Relaxed structures: Mg3Se2Te

In Mg3Se2Te, every Mg atom was replaced by Zn or Cd. Each began in the structure of Mg3Se2Te, and the atoms and the lattice relaxed within its symmetry.

Mg3Se2Te (Imm2), relaxed in HSE06 (our DFT code):
{"group": "Imm2", "cell": {"a": 4.331, "b": 12.997, "c": 6.106}, "sites": [["Mg", "2b", 0, 0.5, 0.0278], ["Mg", "4d", 0, 0.1763, 0.9864], ["Se", "4d", 0, 0.331, 0.2514], ["Te", "2a", 0, 0, 0.2467]]}

Mg3Se2Te (Imm2), relaxed in LDA (our DFT code):
{"group": "Imm2", "cell": {"a": 4.273, "b": 12.816, "c": 6.013}, "sites": [["Mg", "2b", 0, 0.5, 0.9718], ["Mg", "4d", 0, 0.1764, 0.0139], ["Se", "4d", 0, 0.3309, 0.7482], ["Te", "2a", 0, 0, 0.7539]]}

Mg3Se2Te (Imm2), relaxed in OFR2 (VASP):
{"group": "Imm2", "cell": {"a": 4.294, "b": 12.887, "c": 6.051}, "sites": [["Mg", "2b", 0, 0.5, 0.9719], ["Mg", "4d", 0, 0.1765, 0.0138], ["Se", "4d", 0, 0.331, 0.7483], ["Te", "2a", 0, 0, 0.7539]]}

Mg3Se2Te (Imm2), relaxed in B3LYP (our DFT code):
{"group": "Imm2", "cell": {"a": 4.365, "b": 13.104, "c": 6.163}, "sites": [["Mg", "2b", 0, 0.5, 0.0268], ["Mg", "4d", 0, 0.176, 0.987], ["Se", "4d", 0, 0.331, 0.251], ["Te", "2a", 0, 0, 0.2473]]}

Zn3Se2Te (Imm2), relaxed in HSE06 (our DFT code):
{"group": "Imm2", "cell": {"a": 4.142, "b": 12.413, "c": 5.838}, "sites": [["Se", "4d", 0, 0.3314, 0.7494], ["Te", "2a", 0, 0, 0.7518], ["Zn", "2b", 0, 0.5, 0.9764], ["Zn", "4d", 0, 0.175, 0.0115]]}

Zn3Se2Te (Imm2), relaxed in LDA (our DFT code):
{"group": "Imm2", "cell": {"a": 4.045, "b": 12.118, "c": 5.696}, "sites": [["Se", "4d", 0, 0.3314, 0.2507], ["Te", "2a", 0, 0, 0.2481], ["Zn", "2b", 0, 0.5, 0.0241], ["Zn", "4d", 0, 0.175, 0.9881]]}

Zn3Se2Te (Imm2), relaxed in OFR2 (VASP):
{"group": "Imm2", "cell": {"a": 4.089, "b": 12.254, "c": 5.76}, "sites": [["Se", "4d", 0, 0.3314, 0.2507], ["Te", "2a", 0, 0, 0.248], ["Zn", "2b", 0, 0.5, 0.0232], ["Zn", "4d", 0, 0.1749, 0.9886]]}

Zn3Se2Te (Imm2), relaxed in B3LYP (our DFT code):
{"group": "Imm2", "cell": {"a": 4.202, "b": 12.596, "c": 5.928}, "sites": [["Se", "4d", 0, 0.3315, 0.2503], ["Te", "2a", 0, 0, 0.2485], ["Zn", "2b", 0, 0.5, 0.0221], ["Zn", "4d", 0, 0.1747, 0.9894]]}

Cd3Se2Te (Imm2), relaxed in LDA (our DFT code):
{"group": "Imm2", "cell": {"a": 4.348, "b": 13.034, "c": 6.125}, "sites": [["Cd", "2b", 0, 0.5, 0.0223], ["Cd", "4d", 0, 0.1742, 0.9889], ["Se", "4d", 0, 0.3315, 0.2512], ["Te", "2a", 0, 0, 0.2473]]}

Cd3Se2Te (Imm2), relaxed in B3LYP (our DFT code):
{"group": "Imm2", "cell": {"a": 4.515, "b": 13.543, "c": 6.374}, "sites": [["Cd", "2b", 0, 0.5, 0.9792], ["Cd", "4d", 0, 0.1741, 0.0101], ["Se", "4d", 0, 0.3316, 0.7492], ["Te", "2a", 0, 0, 0.7522]]}
